Relaxed structures: HfSiO4

In HfSiO4, every Hf atom was replaced by Ge, Zr or Sn. Each began in the structure of HfSiO4, and the atoms and the lattice relaxed within its symmetry.

HfSiO4 (C2), relaxed in PBEsol (GPAW):
{"group": "C2", "cell": {"a": 5.843, "b": 10.121, "c": 9.469, "beta": 90.0}, "sites": [["Hf", "4c", 0.0033, 0.3333, 0.2051], ["O", "2a", 0, 0.3343, 0], ["O", "2b", 0, 0.668, 0.5], ["O", "4c", 0.0047, 0.5141, 0.2724], ["O", "4c", 0.2242, 0.7422, 0.731], ["O", "4c", 0.2325, 0.7426, 0.2723], ["Si", "4c", 0.0033, 0.6667, 0.3285]]}

GeSiO4 (C2), relaxed in PBEsol (GPAW) (doubtful):
{"group": "C2", "cell": {"a": 5.116, "b": 8.684, "c": 8.467, "beta": 93.35}, "sites": [["Ge", "4c", 0.0343, 0.3325, 0.8087], ["O", "2a", 0, 0.4061, 0], ["O", "2b", 0, 0.729, 0.5], ["O", "4c", 0.059, 0.485, 0.3195], ["O", "4c", 0.138, 0.7759, 0.2041], ["O", "4c", 0.1637, 0.1729, 0.2457], ["Si", "4c", 0.031, 0.6662, 0.6821]]}

GeSiO4 (P-6m2), held on the lattice of HfSiO4, relaxed in PBEsol (GPAW):
{"group": "P-6m2", "cell": {"a": 5.843, "c": 9.469}, "sites": [["Ge", "2i", "2/3", "1/3", 0.1954], ["O", "1d", "1/3", "2/3", 0.5], ["O", "1e", "2/3", "1/3", 0], ["O", "6n", 0.0121, 0.506, 0.2604], ["Si", "2h", "1/3", "2/3", 0.3194]]}
